Crystal record: Co3Ni3Sn4Te2S2 (Cm)

This crystal was built from Co3Ni3Sn4S4 (Cm; itself made from Co3Sn2S2 by substitution) by replacing 50% of the S by Te in an ordered pattern.

The DFT code relaxed the cell in PBEsol, with the DFT code's soft PAW datasets, plane waves to 420 eV, Gaussian smearing of 0.1 eV. A copy was also relaxed with the machine-learned potential SevenNet-l3i5 and r2SCAN.

Computing times, on virtual CPUs of a shared Intel Xeon (Granite Rapids) server
Method | k-points | One run
PBEsol | 8×8×4 | 2.2 min on 6 CPUs
r2SCAN | 8×8×4 | 2 min on 8 CPUs
SevenNet-l3i5 | n/a | under 1 s on 1 CPU
One run is the wall time to compute the 14-atom cell from scratch, at fixed geometry with those k-points, plus any analysis of its bands, orbitals and charges, which differs between methods.

The density of states is a broadened average over interpolated bands, and can be 20% or more from the value at the Fermi level itself. The properties listed below are for a state with no moment on Co or Ni. The formation energy's elemental references include the S8 molecule.

data_Co3Ni3Sn4Te2S2
_symmetry_space_group_name_H-M 'Cm'
_symmetry_Int_Tables_number 8
_cell_length_a 9.767
_cell_length_b 5.378
_cell_length_c 9.37
_cell_angle_alpha 90
_cell_angle_beta 108.5
_cell_angle_gamma 90
loop_
_atom_site_label
_atom_site_fract_x
_atom_site_fract_y
_atom_site_fract_z
S1 0.0811 0 0.3583
Te1 0.4419 0 0.1433
S2 0.5715 0 0.86
Te2 0.9378 0 0.6519
Co1 0.2492 0 0.2575
Co2 0.2395 0.2444 0.496
Ni1 0.2408 0.2553 0.9935
Ni2 0.7275 0 0.7408
Sn1 0.7695 0 0.2607
Sn2 0.0025 0 0.0038
Sn3 0.2643 0 0.7507
Sn4 0.494 0 0.4942

At 0 K, SevenNet-l3i5 finds it unstable, with imaginary vibration in a supercell of 56 atoms (down to 27i cm⁻¹).

Property | PBEsol | SevenNet-l3i5 | r2SCAN
Formation energy (eV/atom) | −0.258 | −0.258 | −0.117
Volume per atom (Å³) | 16.67 | 18.27 | 17.28
Bulk modulus (GPa) | n/a | 57 | n/a
Density of states within 0.4 eV of E_F (states/eV per atom) | 0.68 | n/a | 0.63

It has no band gap in PBEsol, and the states at the Fermi level are mainly Co d and Ni d.